LaCo3Ga2 (P6/mmm)

The starting structure is Materials Project mp-1105630.

Method
VASP relaxed the atoms and the lattice in PBE, with PBE PAW potentials (Co, Ga_d, La), a 520 eV cutoff, Gaussian smearing of 0.1 eV and 3×3×7 k-points along the computed cell's own vectors. The spins are collinear and spin–orbit coupling is left out, so no moment has an orbital part. An atom's moment is the part within a sphere round it, so the atoms' moments needn't add up to the cell's. In a test, such moments on V to Ni lay typically 0.2 to 0.4 μB from measured ordered moments. In a test, a search of spin orders like the one below ended with antiparallel spins for three in four known antiferromagnets, and with parallel ones for seven in eight ferromagnets.

Computing times, on virtual CPUs of a shared Intel Xeon server
Method | k-points | Work | Runs | Total CPU time
PBE (VASP) | 3×3×7 | 1 cell of 18 atoms, relaxed | 5 | 3.4 h
A total includes any relaxation, mostly from another method's geometry, and further runs for band edges, spin states, other properties or references, whose cells and meshes can differ.

The PBE formation energy is against the pure elements, each relaxed by the same method, and has no fitted corrections. In a test on known compounds, such values lay typically 0.05 eV per atom from measured enthalpies, and over 0.18 in one case of ten. It doesn't show whether the crystal is stable against other compounds.

Structure
The crystal is hexagonal (P6/mmm). Its 18-atom cell in POSCAR format:
LaCo3Ga2
1.0
4.5902 -7.9505 0
4.5902 7.9505 0
0 0 3.8516
Co Ga La
9 6 3
Direct
0.5 0.5 0
0.5 0 0
0 0.5 0
0.8196 0.1804 0
0.8196 0.6393 0
0.3607 0.1804 0
0.1804 0.8196 0
0.6393 0.8196 0
0.1804 0.3607 0
0.682 0.682 0.5
0.318 0 0.5
0 0.318 0.5
0.318 0.318 0.5
0.682 0 0.5
0 0.682 0.5
0 0 0
0.6667 0.3333 0.5
0.3333 0.6667 0.5

Spin moments in μB, in the same order of atoms:
PBE: 0.71 0.71 0.71 0.15 0.15 0.15 0.15 0.15 0.15 −0.02 −0.02 −0.02 −0.02 −0.02 −0.02 −0.05 −0.05 −0.05

Results
Property | Method and value
Net spin moment of the 18-atom cell | PBE gives 2.52 μB
Formation energy | PBE gives −0.334 eV/atom
Volume | PBE gives 15.62 Å³ per atom

In PBE the state given has parallel spins, and no gap or one of under 0.1 eV. Its spins started with sizes of 2.5 μB on Co. The crystal was first relaxed from a start with parallel spins, and one other pattern of signs was then tried at that geometry. The first state is the one given. The other had antiparallel spins that don't cancel, with a net moment of 0.73 μB for this cell, and lay within 1 meV per atom of Co of it, above or below. So small a difference leaves the true order open. The relaxation kept the symmetry of the atoms and their starting spins. Any distortions of under 0.02 Å were then averaged out. The crystal started in the space group Cmmm and ended in P6/mmm.